Relaxed structures: ZnMoO4

In ZnMoO4, one Zn atom in 4 was replaced by Si, As or Se. All runs used one cell of 24 atoms, in which the atoms and the lattice relaxed.

ZnMoO4 (P2/c), relaxed in r2SCAN+D3(BJ):
{"group": "P2/c", "cell": {"a": 4.662, "b": 5.715, "c": 4.86, "beta": 90.04}, "sites": [["Mo", "2f", 0.5, 0.31, 0.75], ["O", "4g", 0.2441, 0.122, 0.5942], ["O", "4g", 0.2818, 0.3948, 0.0603], ["Zn", "2e", 0, 0.1862, 0.25]]}

Si substituting for Zn in ZnMoO4 (P2/c), 1 in 4, spin-polarized, relaxed in HSE06:
24
Lattice="-4.5453 0 -4.7357 4.7411 0 -4.9072 -4.6432 -5.8844 0.0858" pbc="T T T"
Mo -2.15 -4.026 -8.395
Zn 0.056 -0.993 -8.309
O -1.256 -2.371 -7.43
O -5.419 -5.123 -7.232
O 1.389 -0.862 -6.887
O -3.336 -3.655 -6.759
Mo -2.293 -1.879 -5.954
Si -4.521 -4.485 -5.941
O 3.624 -0.768 -5.28
O -1.144 -0.862 -5.167
O -5.706 -3.655 -5.123
O -1.222 -3.589 -5.019
O -3.623 -5.123 -4.65
O 1.501 -2.371 -4.624
O -3.303 -2.389 -4.475
O -8.088 -5.07 -4.28
Zn 0.189 -0.993 -3.744
Mo -2.248 -3.965 -3.573
O -5.695 -5.07 -2.695
O -1.193 -2.389 -2.672
O -3.274 -3.589 -2.127
O 1.166 -0.768 -2.038
Mo -2.203 -1.879 -1.192
Zn -4.619 -4.736 -1.12

Si substituting for Zn in ZnMoO4 (P2/c), 1 in 4, spin-polarized, relaxed in PBEsol (doubtful: this method may have relaxed the cell to another structure than the given one):
24
Lattice="-4.5337 0 -4.8913 4.5485 0 -4.8945 -4.5411 -5.59 0.0016" pbc="T T T"
Mo -2.258 -3.861 -8.562
Zn -0.007 -0.976 -8.509
O -5.53 -4.849 -7.625
O -1.304 -2.264 -7.636
O -3.397 -3.554 -6.897
O 1.048 -0.538 -6.771
Si -4.532 -4.666 -6.115
Mo -2.27 -1.762 -6.103
O -1.029 -0.538 -5.461
O -5.666 -3.554 -5.332
O 3.446 -0.687 -5.318
O -1.227 -3.343 -5.173
O -3.534 -4.849 -4.604
O 1.322 -2.264 -4.596
O -3.248 -2.178 -4.551
O -8.006 -4.936 -4.445
Mo -2.265 -3.783 -3.669
Zn 0.025 -0.976 -3.724
O -5.606 -4.936 -2.89
O -1.282 -2.178 -2.787
O -3.303 -3.343 -2.165
O 1.106 -0.687 -2.023
Zn -4.539 -4.597 -1.222
Mo -2.26 -1.762 -1.235

Si substituting for Zn in ZnMoO4 (P2/c), 1 in 4, spin-polarized, relaxed in r2SCAN (doubtful: this method may have relaxed the cell to another structure than the given one):
24
Lattice="-4.5544 0 -4.8978 4.5608 0 -4.8931 -4.5576 -5.6167 -0.0024" pbc="T T T"
Mo -2.273 -3.905 -8.568
Zn -0.028 -0.96 -8.501
O -5.543 -4.912 -7.609
O -1.337 -2.275 -7.619
O -3.422 -3.591 -6.886
O 1.066 -0.571 -6.79
Si -4.554 -4.656 -6.122
Mo -2.302 -1.749 -6.101
O -5.685 -3.591 -5.357
O -1.058 -0.571 -5.449
O 3.443 -0.693 -5.305
O -1.239 -3.353 -5.144
O -3.565 -4.912 -4.634
O 1.345 -2.275 -4.619
O -3.289 -2.172 -4.581
O -8.045 -4.945 -4.492
Mo -2.276 -3.821 -3.673
Zn 0.036 -0.96 -3.738
O -5.623 -4.945 -2.858
O -1.264 -2.172 -2.764
O -3.314 -3.353 -2.202
O 1.119 -0.693 -2.036
Zn -4.557 -4.577 -1.226
Mo -2.251 -1.749 -1.245

Si substituting for Zn in ZnMoO4 (P2/c), 1 in 4, spin-polarized, relaxed in r2SCAN+D3(BJ) (doubtful: this method may have relaxed the cell to another structure than the given one):
24
Lattice="-4.5434 0 -4.8917 4.5439 0 -4.8816 -4.5437 -5.5894 -0.005" pbc="T T T"
Mo -2.271 -3.887 -8.554
Zn -0.031 -0.958 -8.484
O -5.532 -4.89 -7.602
O -1.332 -2.264 -7.609
O -3.417 -3.568 -6.874
O 1.056 -0.56 -6.775
Si -4.543 -4.644 -6.113
Mo -2.301 -1.741 -6.094
O -5.67 -3.568 -5.352
O -1.055 -0.56 -5.442
O 3.43 -0.682 -5.289
O -1.233 -3.334 -5.137
O -3.555 -4.89 -4.625
O 1.333 -2.264 -4.607
O -3.284 -2.164 -4.573
O -8.023 -4.928 -4.489
Mo -2.272 -3.804 -3.667
Zn 0.031 -0.958 -3.733
O -5.607 -4.928 -2.856
O -1.26 -2.164 -2.762
O -3.31 -3.334 -2.198
O 1.114 -0.682 -2.036
Zn -4.544 -4.559 -1.227
Mo -2.242 -1.741 -1.241

As substituting for Zn in ZnMoO4 (P2/c), 1 in 4, spin-polarized, relaxed in HSE06:
24
Lattice="-4.6682 0.0416 -4.9577 4.836 -0.053 -5.0983 -4.6952 -5.6906 0.0657" pbc="T T T"
Zn 0.155 -1.099 -8.925
Mo -2.295 -3.9 -8.655
O -1.149 -2.161 -7.759
O -3.246 -3.309 -7.269
O 1.349 -0.832 -7.152
O -3.376 -0.736 -6.964
Mo -2.171 -1.804 -6.248
As -4.793 -4.693 -5.808
O -1.281 -3.394 -5.434
O -1.026 -0.588 -5.402
O -5.928 -3.481 -5.083
O 1.519 -2.264 -4.767
O -3.251 -2.205 -4.727
O -3.745 -4.972 -4.427
O -8.256 -4.904 -4.401
Mo -2.235 -3.806 -3.694
Zn 0.164 -1.14 -3.664
O -1.202 -5.113 -3.374
O -5.958 -4.886 -2.801
O -1.264 -2.313 -2.796
O -3.262 -3.506 -2.063
Zn -4.743 -4.513 -1.166
Mo -2.398 -1.833 -1.247
O -1.123 -0.803 -0.595

As substituting for Zn in ZnMoO4 (P2/c), 1 in 4, spin-polarized, relaxed in PBEsol:
24
Lattice="-4.6291 0.0266 -4.9328 4.7804 0.0185 -5.0582 -4.6996 -5.684 0.0894" pbc="T T T"
Zn 0.117 -1.022 -8.813
Mo -2.279 -3.833 -8.593
O -1.166 -2.157 -7.734
O -3.256 -3.284 -7.151
O 1.273 -0.726 -7.092
Mo -2.236 -1.776 -6.229
As -4.766 -4.703 -5.858
O -0.999 -0.569 -5.382
O -1.274 -3.385 -5.319
O -5.918 -3.462 -5.093
O 1.438 -2.185 -4.686
O -3.268 -2.171 -4.649
O -8.228 -4.903 -4.359
O -3.684 -4.911 -4.425
Mo -2.25 -3.773 -3.694
Zn 0.065 -1.047 -3.63
O -1.213 -5.094 -3.241
O -5.869 -4.944 -2.794
O -1.267 -2.309 -2.763
O -3.278 -3.477 -2.08
O 1.182 -0.654 -1.978
Zn -4.681 -4.62 -1.155
Mo -2.4 -1.825 -1.2
O -1.12 -0.77 -0.55

As substituting for Zn in ZnMoO4 (P2/c), 1 in 4, spin-polarized, relaxed in r2SCAN:
24
Lattice="-4.6387 0.0295 -4.9477 4.8066 0.0119 -5.0888 -4.7119 -5.7077 0.0952" pbc="T T T"
Zn 0.129 -1.051 -8.872
Mo -2.291 -3.863 -8.618
O -1.144 -2.152 -7.742
O -3.263 -3.265 -7.217
O 1.312 -0.752 -7.155
Mo -2.224 -1.774 -6.253
As -4.802 -4.719 -5.808
O -0.992 -0.553 -5.371
O -1.266 -3.396 -5.348
O -5.923 -3.486 -5.071
O -3.27 -2.182 -4.686
O 1.459 -2.2 -4.734
O -8.248 -4.924 -4.369
O -3.704 -4.937 -4.424
Mo -2.23 -3.795 -3.714
Zn 0.099 -1.078 -3.64
O -1.223 -5.131 -3.299
O -5.914 -4.943 -2.771
O -1.26 -2.322 -2.783
O -3.268 -3.5 -2.086
O 1.202 -0.649 -1.987
Zn -4.682 -4.629 -1.163
Mo -2.412 -1.832 -1.22
O -1.127 -0.792 -0.565

As substituting for Zn in ZnMoO4 (P2/c), 1 in 4, spin-polarized, relaxed in r2SCAN+D3(BJ):
24
Lattice="-4.6245 0.0121 -4.9539 4.7839 0.0045 -5.0879 -4.6995 -5.6695 0.0774" pbc="T T T"
Zn 0.122 -1.054 -8.887
Mo -2.298 -3.862 -8.641
O -1.15 -2.158 -7.759
O -3.259 -3.284 -7.226
O 1.285 -0.748 -7.158
Mo -2.192 -1.789 -6.25
As -4.776 -4.684 -5.835
O -1.268 -3.38 -5.389
O -1.007 -0.566 -5.395
O -5.902 -3.462 -5.085
O -3.26 -2.185 -4.695
O 1.44 -2.187 -4.728
O -8.221 -4.917 -4.402
O -3.71 -4.935 -4.445
Mo -2.236 -3.777 -3.697
Zn 0.093 -1.059 -3.634
O -1.208 -5.106 -3.319
O -5.892 -4.94 -2.81
O -1.261 -2.302 -2.78
O -3.272 -3.485 -2.073
O 1.215 -0.672 -1.988
Zn -4.695 -4.603 -1.176
Mo -2.411 -1.815 -1.219
O -1.123 -0.769 -0.576

As substituting for Zn in ZnMoO4 (P2/c), 1 in 4, spin-polarized, relaxed in HISS:
24
Lattice="-4.6501 0.0327 -4.9452 4.8075 -0.0509 -5.0764 -4.6784 -5.6521 0.057" pbc="T T T"
Zn 0.143 -1.092 -8.891
Mo -2.299 -3.88 -8.629
O -1.154 -2.148 -7.733
O -3.235 -3.29 -7.248
O 1.343 -0.831 -7.12
O -3.364 -0.74 -6.944
Mo -2.166 -1.79 -6.228
As -4.778 -4.664 -5.798
O -1.284 -3.379 -5.428
O -1.034 -0.581 -5.393
O -5.909 -3.467 -5.077
O -3.245 -2.19 -4.716
O 1.509 -2.246 -4.745
O -8.223 -4.88 -4.387
O -3.743 -4.943 -4.427
Mo -2.234 -3.787 -3.685
Zn 0.158 -1.134 -3.649
O -1.212 -5.086 -3.37
O -5.936 -4.861 -2.809
O -1.261 -2.296 -2.792
O -3.255 -3.485 -2.055
Zn -4.726 -4.486 -1.172
Mo -2.382 -1.823 -1.244
O -1.118 -0.799 -0.598

Se substituting for Zn in ZnMoO4 (P2/c), 1 in 4, spin-polarized, relaxed in HSE06:
24
Lattice="-4.7106 -0.1306 -4.9909 4.662 0.2337 -4.9285 -4.9138 -6.2174 0.0287" pbc="T T T"
Zn -0.373 -1.222 -8.699
Mo -2.517 -4.082 -8.636
O -1.615 -2.439 -7.695
O 1.039 -0.789 -7.075
O -3.706 -3.766 -6.912
Se -4.694 -4.854 -5.998
Mo -2.446 -1.913 -6.05
O -1.479 -3.569 -5.386
O -1.31 -0.837 -5.339
O -5.912 -3.828 -5.229
O -8.336 -5.226 -4.571
O -3.765 -5.162 -4.635
O -3.487 -2.391 -4.589
O 1.199 -2.223 -4.613
Mo -2.305 -4.048 -3.682
Zn -0.2 -1.092 -3.501
O -1.399 -5.451 -3.304
O -5.994 -5.495 -2.909
O -1.403 -2.558 -2.792
O -3.383 -3.757 -2.091
O 1.079 -0.74 -1.9
Zn -4.8 -4.933 -1.388
Mo -2.578 -2.058 -1.249
O -1.326 -1.048 -0.581

Se substituting for Zn in ZnMoO4 (P2/c), 1 in 4, spin-polarized, relaxed in r2SCAN:
24
Lattice="-4.664 -0.0739 -4.9963 4.6448 0.1081 -4.9605 -4.7682 -5.9879 0.0018" pbc="T T T"
Zn -0.24 -1.177 -8.762
Mo -2.416 -4.031 -8.691
O -1.497 -2.382 -7.743
O 1.094 -0.782 -7.144
O -3.589 -3.665 -6.965
Se -4.621 -4.748 -6.056
Mo -2.352 -1.871 -6.11
O -1.394 -3.521 -5.41
O -5.815 -3.664 -5.258
O -1.218 -0.79 -5.334
O -3.705 -5.111 -4.669
O 1.269 -2.226 -4.655
O -8.258 -5.084 -4.575
O -3.419 -2.331 -4.625
Mo -2.257 -3.941 -3.696
Zn -0.078 -1.029 -3.588
O -1.344 -5.356 -3.302
O -5.862 -5.272 -2.918
O -1.318 -2.463 -2.814
O -3.324 -3.633 -2.096
O 1.119 -0.73 -1.956
Zn -4.718 -4.845 -1.321
Mo -2.485 -1.932 -1.27
O -1.209 -0.9 -0.598

Se substituting for Zn in ZnMoO4 (P2/c), 1 in 4, spin-polarized, relaxed in r2SCAN+D3(BJ):
24
Lattice="-4.6456 -0.0615 -4.9911 4.6245 0.0789 -4.9532 -4.7231 -5.9145 -0.0092" pbc="T T T"
Zn -0.213 -1.156 -8.76
Mo -2.396 -4.005 -8.689
O -1.469 -2.362 -7.74
O 1.098 -0.775 -7.136
O -3.557 -3.628 -6.966
Se -4.598 -4.708 -6.064
Mo -2.327 -1.857 -6.116
O -1.374 -3.497 -5.405
O -5.782 -3.615 -5.264
O -1.203 -0.774 -5.327
O -3.683 -5.081 -4.676
O 1.278 -2.222 -4.65
O -8.223 -5.043 -4.566
O -3.398 -2.311 -4.626
Mo -2.247 -3.9 -3.694
Zn -0.052 -1.011 -3.6
O -1.336 -5.314 -3.293
O -5.819 -5.205 -2.926
O -1.297 -2.431 -2.813
O -3.307 -3.591 -2.091
O 1.125 -0.727 -1.961
Zn -4.695 -4.813 -1.311
Mo -2.459 -1.898 -1.274
O -1.183 -0.86 -0.603

Se substituting for Zn in ZnMoO4 (P2/c), 1 in 4, spin-polarized, relaxed in HISS:
24
Lattice="-4.6845 -0.1247 -4.9834 4.6274 0.2129 -4.9126 -4.8673 -6.1347 0.0157" pbc="T T T"
Zn -0.361 -1.209 -8.679
Mo -2.512 -4.044 -8.624
O -1.599 -2.411 -7.679
O 1.046 -0.787 -7.056
O -3.676 -3.722 -6.891
Se -4.674 -4.794 -5.998
Mo -2.425 -1.891 -6.046
O -1.467 -3.539 -5.378
O -1.298 -0.825 -5.339
O -5.87 -3.779 -5.236
O -8.287 -5.174 -4.552
O -3.75 -5.112 -4.65
O -3.461 -2.363 -4.581
O 1.205 -2.203 -4.602
Mo -2.3 -4.006 -3.679
Zn -0.181 -1.072 -3.507
O -1.402 -5.399 -3.3
O -5.948 -5.427 -2.921
O -1.384 -2.524 -2.791
O -3.362 -3.714 -2.083
O 1.079 -0.734 -1.893
Zn -4.775 -4.884 -1.392
Mo -2.541 -2.022 -1.255
O -1.302 -1.019 -0.588
